Relaxed structures: La5AgTe8

One point defect at a time was put into La5AgTe8: Te vacancy (site 1 of 2); Ag-on-Te antisite (site 1 of 2). The perfect cell has 28 atoms. Its lattice was held, and the atoms relaxed.

La5AgTe8 (I-4), relaxed in r2SCAN:
{"group": "I-4", "cell": {"a": 9.608, "c": 9.859}, "sites": [["Ag", "2a", 0, 0, 0], ["La", "2d", 0, 0.5, 0.75], ["La", "8g", 0.127, 0.2517, 0.3677], ["Te", "8g", 0.067, 0.3125, 0.0439], ["Te", "8g", 0.0777, 0.1809, 0.6847]]}

La5AgTe8 (I-4), relaxed in PBEsol:
{"group": "I-4", "cell": {"a": 9.398, "c": 9.675}, "sites": [["Ag", "2a", 0, 0, 0], ["La", "2d", 0, 0.5, 0.75], ["La", "8g", 0.1256, 0.252, 0.3682], ["Te", "8g", 0.0697, 0.3133, 0.0399], ["Te", "8g", 0.08, 0.1775, 0.6888]]}

A neutral Te vacancy (site 1 of 2) in La5AgTe8 (I-4), 28-atom cell, relaxed in r2SCAN:
27
Lattice="0 9.6081 0 9.6081 0 0 0 0 -9.8589" pbc="T T T"
Te 9.037 3.107 -9.571
Te 0.668 6.741 -9.558
Ag 0.055 0.141 -9.164
La 2.448 3.691 -8.58
La 7.248 6.212 -8.563
Te 5.72 3.193 -7.927
Te 4.047 6.675 -7.868
La 4.871 0.113 -7.53
Te 1.815 0.853 -6.685
Te 7.878 8.998 -6.72
La 8.664 2.571 -6.427
La 1.06 7.305 -6.43
Ag 4.206 2.86 -5.6
Te 1.817 4.29 -5.368
Te 7.97 5.585 -5.396
Te 4.932 0.529 -4.121
La 7.588 8.371 -3.52
La 2.039 1.489 -3.374
Te 8.494 1.928 -3.276
Te 1.211 7.944 -3.262
La 0.022 4.946 -2.493
Te 6.532 5.659 -1.855
Te 3.127 4.222 -1.834
La 5.883 2.432 -1.363
La 3.756 7.376 -1.176
Te 6.643 9.063 -0.413
Te 3.043 0.794 -0.345

A neutral Te vacancy (site 1 of 2) in La5AgTe8 (I-4), 28-atom cell, relaxed in PBEsol:
27
Lattice="0 9.3984 0 9.3984 0 0 0 0 -9.6751" pbc="T T T"
Te 8.792 3.063 -9.426
Te 0.693 6.59 -9.418
Ag 0.06 0.143 -8.946
La 2.381 3.64 -8.42
La 7.119 6.04 -8.419
Te 5.612 3.143 -7.771
Te 3.961 6.494 -7.717
La 4.778 0.095 -7.381
Te 1.78 0.866 -6.577
Te 7.732 8.776 -6.619
La 8.469 2.515 -6.302
La 1.06 7.15 -6.312
Ag 4.079 2.732 -5.527
Te 7.786 5.468 -5.276
Te 1.761 4.203 -5.242
Te 4.816 0.471 -4.021
La 7.432 8.189 -3.448
La 1.979 1.477 -3.298
Te 8.271 1.885 -3.203
Te 1.199 7.789 -3.193
La 0.023 4.844 -2.467
Te 6.366 5.54 -1.86
Te 3.076 4.145 -1.831
La 5.74 2.379 -1.314
La 3.69 7.246 -1.174
Te 6.527 8.855 -0.375
Te 2.957 0.796 -0.303

A neutral Ag-on-Te antisite (site 1 of 2) in La5AgTe8 (I-4), 28-atom cell, relaxed in r2SCAN:
28
Lattice="0 9.6081 0 9.6081 0 0 0 0 -9.8589" pbc="T T T"
Te 9.001 2.943 -9.477
Te 0.612 6.578 -9.541
Ag 0.183 0.007 -9.176
La 2.41 3.545 -8.604
La 7.193 5.95 -8.595
Te 5.584 3.025 -8.041
Te 4.031 6.5 -7.982
La 4.826 9.579 -7.615
Te 7.854 8.782 -6.815
Te 1.808 0.645 -6.704
La 1.125 7.092 -6.385
La 8.437 2.349 -6.325
Te 1.714 4.095 -5.45
Te 7.791 5.377 -5.386
Te 5.293 1.183 -4.456
Ag 3.842 8.305 -4.512
Ag 5.067 5.978 -4.387
La 7.31 8.275 -3.637
La 2.215 1.414 -3.548
Te 1.002 7.855 -3.252
Te 8.695 1.741 -3.157
La 0.021 4.806 -2.537
Te 3.112 4.08 -1.882
Te 6.571 5.438 -1.833
La 5.966 2.286 -1.355
La 3.672 7.193 -1.321
Te 3.003 0.638 -0.472
Te 6.568 8.854 -0.509

A neutral Ag-on-Te antisite (site 1 of 2) in La5AgTe8 (I-4), 28-atom cell, relaxed in PBEsol:
28
Lattice="0 9.3984 0 9.3984 0 0 0 0 -9.6751" pbc="T T T"
Te 0.642 6.425 -9.397
Te 8.767 2.898 -9.343
Ag 0.113 0.02 -8.952
La 2.345 3.486 -8.458
La 7.058 5.8 -8.445
Te 5.468 2.984 -7.858
Te 3.941 6.324 -7.812
La 4.721 9.363 -7.462
Te 7.7 8.553 -6.716
Te 1.749 0.667 -6.602
La 1.111 6.938 -6.257
La 8.243 2.281 -6.195
Te 1.704 4.005 -5.316
Te 7.614 5.261 -5.256
Ag 3.733 8.153 -4.505
Te 5.228 1.2 -4.422
Ag 4.883 5.794 -4.29
La 7.15 8.088 -3.574
La 2.186 1.365 -3.483
Te 0.983 7.705 -3.158
Te 8.505 1.671 -3.063
La 0.025 4.691 -2.493
Te 3.086 3.988 -1.892
Te 6.408 5.342 -1.833
La 5.832 2.236 -1.314
La 3.599 7.047 -1.291
Te 6.454 8.649 -0.47
Te 2.93 0.643 -0.434
